Relaxed structures: AlRe3

In AlRe3, a fraction x of the Re atoms was replaced by V. Every composition used one cell of 4 atoms with 3 of these sites, and the atoms and the lattice relaxed.

AlV3 (Fm-3m), relaxed in PBEsol (Quantum ESPRESSO):
{"group": "Fm-3m", "cell": {"a": 5.988}, "sites": [["Al", "4a", 0, 0, 0], ["V", "4b", 0, 0, 0.5], ["V", "8c", 0.25, 0.25, 0.25]]}
